Crystal record: Ru8Si3Ge (Pm)

This crystal was built from Ru2Si (Pnma) by replacing 25% of the Si by Ge in an ordered pattern.

Structure relaxed by r2SCAN in the program VASP. Relaxed separately: the machine-learned potential PET-OMat-S and BEEF-vdW (VASP).

Computing times, on virtual CPUs of a shared Intel Xeon server
Method | k-points | One run
r2SCAN (VASP) | 6×8×5 | 3.8 min on 8 CPUs
BEEF-vdW (VASP) | 6×8×5 | 3.4 min on 8 CPUs
PET-OMat-S | n/a | under 1 s on 1 CPU
One run is the wall time to compute the 12-atom cell from scratch, at fixed geometry with those k-points, plus any analysis of its bands, orbitals and charges, which differs between methods.

BEEF-vdW is a GGA with nonlocal correlation for dispersion forces, fitted with surface chemistry in mind. The density of states is a broadened average over interpolated bands, and can be 20% or more from the value at the Fermi level itself.

The crystal is monoclinic (Pm). Its primitive cell in POSCAR format:
Ru8Si3Ge
1.0
5.2969 0 -0.0073
0 4.0318 0
-0.0104 0 7.4279
Ge Si Ru
1 3 8
Direct
0.7001 0.25 0.4016
0.2994 0.75 0.5973
0.7982 0.75 0.9024
0.2013 0.25 0.0981
0.5119 0.25 0.7151
0.483 0.75 0.2849
0.9866 0.75 0.2101
0.0138 0.25 0.7888
0.6665 0.25 0.0607
0.3324 0.75 0.9347
0.8377 0.75 0.5713
0.1691 0.25 0.435

Formation energy (eV/atom): r2SCAN gives −0.318, PET-OMat-S gives −0.302, BEEF-vdW gives −0.316
Volume per atom (Å³): r2SCAN gives 13.22, PET-OMat-S gives 13.44, BEEF-vdW gives 13.54
Bulk modulus (GPa): PET-OMat-S gives 249
Density of states within 0.4 eV of E_F (states/eV per atom): r2SCAN gives 0.76, BEEF-vdW gives 0.87

It has no band gap in r2SCAN, and the states at the Fermi level are mainly Ru d.

At 0 K, PET-OMat-S finds no imaginary vibration in a supercell of 48 atoms. Its r2SCAN energy of mixing from Ru2Si and Ru2Ge in the Pnma structure is +4 meV/atom.